Relaxed structures: CoSeBr

In CoSeBr, a fraction x of the Br atoms was replaced by Cl. Every composition used one cell of 12 atoms with 4 of these sites, and the atoms and the lattice relaxed.

Co4Se4Br3Cl (P1), relaxed in rVV10 (doubtful: it relaxed to a cell whose proportions differ from the given one's by over 8%):
12
Lattice="6.4368 1.7446 -0.2775 3.7768 -1.736 5.3911 -0.0042 -6.9612 -0.002" pbc="T T T"
Se 4.527 -3.483 -0.058
Se 4.495 0.004 -0.078
Co 2.558 -3.479 1.214
Co 2.548 0.002 1.228
Br 6.822 -1.735 2.221
Cl 6.958 -5.21 2.298
Br 3.389 -5.218 2.869
Br 3.366 -1.741 2.879
Co 7.628 -6.942 3.878
Co 7.639 -3.487 3.88
Se 5.661 -6.951 5.169
Se 5.667 -3.476 5.169

Co2Se2BrCl (P-1), relaxed in rVV10 (doubtful: it relaxed to a cell whose proportions differ from the given one's by over 8%):
{"group": "P-1", "cell": {"a": 6.582, "b": 6.785, "c": 6.908, "alpha": 104.56, "beta": 105.42, "gamma": 115.69}, "sites": [["Br", "2i", 0.2139, 0.4564, 0.1678], ["Cl", "2i", 0.1956, 0.4695, 0.6677], ["Co", "2i", 0.254, 0.756, 0.5043], ["Co", "2i", 0.256, 0.7585, 0.0018], ["Se", "2i", 0.3052, 0.0249, 0.8318], ["Se", "2i", 0.3075, 0.0208, 0.3315]]}

Co4Se4BrCl3 (P1), relaxed in rVV10 (doubtful: it relaxed to a cell whose proportions differ from the given one's by over 8%):
12
Lattice="6.2783 1.7211 -0.2527 3.6984 -1.7121 5.3645 -0.0046 -6.8664 -0.0018" pbc="T T T"
Se 4.436 -3.435 -0.053
Se 4.434 0.005 -0.052
Co 2.483 -3.444 1.243
Co 2.477 0.015 1.241
Cl 6.733 -5.144 2.304
Cl 6.755 -1.707 2.299
Cl 3.212 -5.151 2.793
Br 3.36 -1.714 2.862
Co 7.462 -6.859 3.862
Co 7.475 -3.427 3.852
Se 5.485 -6.854 5.143
Se 5.52 -3.43 5.165

CoSeCl (C2/m), relaxed in r2SCAN+rVV10:
{"group": "C2/m", "cell": {"a": 12.554, "b": 3.341, "c": 6.0, "beta": 115.99}, "sites": [["Cl", "4i", 0.1355, 0, 0.4722], ["Co", "4i", 0.2492, 0, 0.2485], ["Se", "4i", 0.1413, 0.5, 0.9773]]}
